Orthorhombic Mg2Y3Au2AgIn from first principles

The starting structure is a calculated one from the Open Quantum Materials Database.

Structure relaxed by r2SCAN in our DFT code. Also run on that structure: the hybrid HSE06 (our DFT code). Relaxed separately: PBEsol (our DFT code) and the machine-learned potential PET-OMat-S.

Computing times, on virtual CPUs of a shared AMD EPYC server
Method | k-points | One run
r2SCAN (our DFT code) | 7×5×5 | 94 s on 1 CPU
r2SCAN (VASP) | 7×5×5 | not given
PBEsol (our DFT code) | 7×5×5 | 88 s on 1 CPU
r2SCAN+D3(BJ)-ATM+SOC (our DFT code) | 7×5×5 | 79 s on 2 CPUs
HSE06 (our DFT code) | 7×5×5 | 68 s on 6 CPUs
PET-OMat-S | n/a | under 1 s on 1 CPU
One run is the wall time to compute the 9-atom cell from scratch, at fixed geometry with those k-points, plus any analysis of its bands, orbitals and charges, which differs between methods.

HSE06 tends to make a metal's bands too wide and its moments too large, so a GGA is often nearer to measurement. The density of states is a broadened average over interpolated bands, and can be 20% or more from the value at the Fermi level itself.

{"space_group": "Amm2 (No. 38)", "abc_angstrom": [4.148, 13.051, 7.6], "angles": [90, 90, 90], "sites": [["Mg", "4e", 0.5, 0.1239, 0.2942], ["Y", "2a", 0, 0, 0.9958], ["Y", "4d", 0, 0.2951, 0.1267], ["Ag", "2a", 0, 0, 0.407], ["In", "2b", 0.5, 0, 0.6629], ["Au", "4e", 0.5, 0.3308, 0.4238]]}

Formation energy (eV/atom): r2SCAN gives −0.675, PBEsol gives −0.632, PET-OMat-S gives −0.620
Volume per atom (Å³): r2SCAN gives 22.86, PBEsol gives 22.23, PET-OMat-S gives 23.18
Bulk modulus (GPa): PET-OMat-S gives 66
Density of states at E_F (states/eV per atom): r2SCAN gives 0.66, HSE06 gives 0.55, PBEsol gives 0.71
Highest phonon at Γ (cm⁻¹): PBEsol gives 260, PET-OMat-S gives 242

It has no band gap in r2SCAN. It has none in HSE06 either.

At 0 K, PET-OMat-S finds no imaginary vibration in a supercell of 18 atoms.